Trigonal Zn2In3AlO8 from first principles

Zn2In3AlO8 was modelled from Zn2Ga3AlO8 (R-3m; itself made from ZnGa2O4 by substitution) by replacing Ga by In.

Method
The geometry is from PBEsol (Quantum ESPRESSO, 50 Ry cutoff) under symmetry constraints. Single-point runs followed with the hybrid PBE0@PBE (GPAW) and PBEsol+U (VASP; U = 5 eV on Zn d). Values from the machine-learned potential SevenNet-0 follow a separate relaxation.

Computing times, on virtual CPUs of a shared server
Method | k-points | One run
PBEsol (Quantum ESPRESSO) | 5×5×5 | 4 min on 4 CPUs
PBEsol+U (VASP) | 5×5×5 | not given
mBJ (VASP) | 5×5×5 | not given
PBE0@PBE (GPAW) | 3×3×3 | not given
SevenNet-0 | n/a | under 1 s on 1 CPU
One run is the wall time to compute the 14-atom cell from scratch, at fixed geometry with those k-points, plus any analysis of its bands, orbitals and charges, which differs between methods.

Properties
Property | Method and value
Band gap (eV) | PBEsol gives 1.68, PBE0@PBE gives 4.02, PBEsol+U gives 1.72
Formation energy (eV/atom) | PBEsol gives −1.825, SevenNet-0 gives −1.775
Volume per atom (Å³) | PBEsol gives 11.84, SevenNet-0 gives 12.41
Bulk modulus (GPa) | SevenNet-0 gives 145
Harmonic-mean electron mass (m_e) | PBEsol gives 0.219, PBEsol+U gives 0.223
Harmonic-mean hole mass (m_e) | PBEsol+U gives 1.44

In PBEsol the gap is nearly direct; the valence edge is mainly O p; the conduction edge is mainly Zn s, O s and In s.

Stability
At 0 K, SevenNet-0 finds no imaginary vibration at the zone centre.

Structure
The crystal is trigonal, R-3m (No. 166, hexagonal axes), with a = 6.191 Å, c = 14.988 Å. Its sites are O 18h (0.1834, 0.3668, 0.0896), 6c (0, 0, 0.2560); Al 3b (0, 0, 1/2); Zn 6c (0, 0, 0.1255); In 9e (0, 1/2, 0). Al has 6 O at 1.98 Å; Zn has 4 O at 1.96 to 2.04 Å; In has 6 O at 2.13 to 2.17 Å.